Relaxed structures: PrCoSi

In PrCoSi, every Co atom was replaced by Ru, Rh or Ir. Each began in the structure of PrCoSi, and the atoms and the lattice relaxed within its symmetry.

PrCoSi (P4/nmm), spin-polarized, relaxed in r2SCAN (VASP) (doubtful):
{"group": "P4/nmm", "origin": 2, "cell": {"a": 4.04, "c": 7.133}, "sites": [["Co", "2a", 0.25, 0.75, 0], ["Pr", "2c", 0.25, 0.25, 0.6907], ["Si", "2c", 0.25, 0.25, 0.1594]]}

PrRuSi (P4/nmm), relaxed in PBEsol (VASP) (doubtful: a missing or small moment may come from starting with too little spin, or none):
{"group": "P4/nmm", "origin": 2, "cell": {"a": 4.149, "c": 6.53}, "sites": [["Pr", "2c", 0.25, 0.25, 0.6737], ["Ru", "2a", 0.25, 0.75, 0], ["Si", "2c", 0.25, 0.25, 0.1919]]}

PrRuSi (P4/nmm), relaxed in r2SCAN (VASP):
{"group": "P4/nmm", "origin": 2, "cell": {"a": 4.225, "c": 7.053}, "sites": [["Pr", "2c", 0.25, 0.25, 0.6819], ["Ru", "2a", 0.25, 0.75, 0], ["Si", "2c", 0.25, 0.25, 0.1676]]}

PrRhSi (P4/nmm), spin-polarized, relaxed in r2SCAN (VASP) (doubtful):
{"group": "P4/nmm", "origin": 2, "cell": {"a": 4.105, "c": 7.324}, "sites": [["Pr", "2c", 0.25, 0.25, 0.6718], ["Rh", "2a", 0.25, 0.75, 0], ["Si", "2c", 0.25, 0.25, 0.1797]]}

PrIrSi (P4/nmm), spin-polarized, relaxed in r2SCAN (VASP) (doubtful):
{"group": "P4/nmm", "origin": 2, "cell": {"a": 4.08, "c": 7.651}, "sites": [["Ir", "2a", 0.25, 0.75, 0], ["Pr", "2c", 0.25, 0.25, 0.6834], ["Si", "2c", 0.25, 0.25, 0.1749]]}

PrRuSi (P4/nmm), held on the lattice of PrCoSi, spin-polarized, relaxed in PBEsol (VASP):
{"group": "P4/nmm", "origin": 2, "cell": {"a": 3.945, "c": 6.748}, "sites": [["Pr", "2c", 0.25, 0.25, 0.6594], ["Ru", "2a", 0.25, 0.75, 0], ["Si", "2c", 0.25, 0.25, 0.1951]]}

PrRuSi (P4/nmm), held on the lattice of PrCoSi, spin-polarized, relaxed in r2SCAN (VASP) (doubtful):
{"group": "P4/nmm", "origin": 2, "cell": {"a": 4.04, "c": 7.134}, "sites": [["Pr", "2c", 0.25, 0.25, 0.6705], ["Ru", "2a", 0.25, 0.75, 0], ["Si", "2c", 0.25, 0.25, 0.1754]]}
